Relaxed structures: Sn4STe3

In Sn4STe3, every Sn atom was replaced by Eu or Hg. Each began in the structure of Sn4STe3, and the atoms and the lattice relaxed within its symmetry.

Sn4STe3 (C2/m), relaxed in PBEsol:
{"group": "C2/m", "cell": {"a": 14.424, "b": 4.362, "c": 7.489, "beta": 99.64}, "sites": [["S", "2c", 0, 0, 0.5], ["Sn", "4i", 0.1135, 0.5, 0.3913], ["Sn", "4i", 0.1227, 0, 0.8543], ["Te", "2b", 0, 0.5, 0], ["Te", "4i", 0.2384, 0, 0.2473]]}

Sn4STe3 (C2/m), relaxed in HSE03:
{"group": "C2/m", "cell": {"a": 14.604, "b": 4.406, "c": 7.585, "beta": 99.71}, "sites": [["S", "2c", 0, 0, 0.5], ["Sn", "4i", 0.1138, 0.5, 0.3894], ["Sn", "4i", 0.123, 0, 0.8566], ["Te", "2b", 0, 0.5, 0], ["Te", "4i", 0.2392, 0, 0.2474]]}

Sn4STe3 (C2/m), relaxed in HSE06:
{"group": "C2/m", "cell": {"a": 14.597, "b": 4.404, "c": 7.58, "beta": 99.71}, "sites": [["S", "2c", 0, 0, 0.5], ["Sn", "4i", 0.1138, 0.5, 0.3893], ["Sn", "4i", 0.123, 0, 0.8566], ["Te", "2b", 0, 0.5, 0], ["Te", "4i", 0.2392, 0, 0.2473]]}

Eu4STe3 (C2/m), spin-polarized, relaxed in r2SCAN:
{"group": "C2/m", "cell": {"a": 14.99, "b": 4.508, "c": 7.846, "beta": 100.2}, "sites": [["Eu", "4i", 0.1145, 0.5, 0.3883], ["Eu", "4i", 0.1222, 0, 0.8564], ["S", "2c", 0, 0, 0.5], ["Te", "2b", 0, 0.5, 0], ["Te", "4i", 0.2441, 0, 0.2505]]}

Eu4STe3 (C2/m), spin-polarized, relaxed in HSE06:
{"group": "C2/m", "cell": {"a": 15.174, "b": 4.562, "c": 7.945, "beta": 100.22}, "sites": [["Eu", "4i", 0.1151, 0.5, 0.3876], ["Eu", "4i", 0.1226, 0, 0.8575], ["S", "2c", 0, 0, 0.5], ["Te", "2b", 0, 0.5, 0], ["Te", "4i", 0.2446, 0, 0.2508]]}

Hg4STe3 (C2/m), unstable to distortion according to a learned potential, relaxed in r2SCAN:
{"group": "C2/m", "cell": {"a": 14.062, "b": 4.208, "c": 7.304, "beta": 99.91}, "sites": [["Hg", "4i", 0.1127, 0.5, 0.3894], ["Hg", "4i", 0.1228, 0, 0.8548], ["S", "2c", 0, 0, 0.5], ["Te", "2b", 0, 0.5, 0], ["Te", "4i", 0.2458, 0.5, 0.7409]]}

Hg4STe3 (C2/m), unstable to distortion according to a learned potential, relaxed in HSE03:
{"group": "C2/m", "cell": {"a": 14.095, "b": 4.202, "c": 7.284, "beta": 99.9}, "sites": [["Hg", "4i", 0.1122, 0.5, 0.3898], ["Hg", "4i", 0.1227, 0, 0.8533], ["S", "2c", 0, 0, 0.5], ["Te", "2b", 0, 0.5, 0], ["Te", "4i", 0.2446, 0.5, 0.7397]]}

Hg4STe3 (C2/m), unstable to distortion according to a learned potential, relaxed in HSE06:
{"group": "C2/m", "cell": {"a": 14.097, "b": 4.2, "c": 7.268, "beta": 99.89}, "sites": [["Hg", "4i", 0.112, 0.5, 0.39], ["Hg", "4i", 0.1226, 0, 0.8526], ["S", "2c", 0, 0, 0.5], ["Te", "2b", 0, 0.5, 0], ["Te", "4i", 0.2438, 0.5, 0.7391]]}

Hg4STe3 (C2/m), held on the lattice of Sn4STe3, relaxed in PBEsol:
{"group": "C2/m", "cell": {"a": 14.416, "b": 4.357, "c": 7.492, "beta": 99.68}, "sites": [["Hg", "4i", 0.1107, 0.5, 0.391], ["Hg", "4i", 0.1195, 0, 0.8446], ["S", "2c", 0, 0, 0.5], ["Te", "2b", 0, 0.5, 0], ["Te", "4i", 0.2375, 0.5, 0.7368]]}

Hg4STe3 (C2/m), held on the lattice of Sn4STe3, relaxed in r2SCAN:
{"group": "C2/m", "cell": {"a": 14.624, "b": 4.412, "c": 7.593, "beta": 99.68}, "sites": [["Hg", "4i", 0.1075, 0.5, 0.3934], ["Hg", "4i", 0.1181, 0, 0.8384], ["S", "2c", 0, 0, 0.5], ["Te", "2b", 0, 0.5, 0], ["Te", "4i", 0.2317, 0.5, 0.7325]]}

Hg4STe3 (C2/m), held on the lattice of Sn4STe3, relaxed in HSE06:
{"group": "C2/m", "cell": {"a": 14.6, "b": 4.402, "c": 7.582, "beta": 99.72}, "sites": [["Hg", "4i", 0.1055, 0.5, 0.3924], ["Hg", "4i", 0.1178, 0, 0.833], ["S", "2c", 0, 0, 0.5], ["Te", "2b", 0, 0.5, 0], ["Te", "4i", 0.2283, 0.5, 0.7266]]}
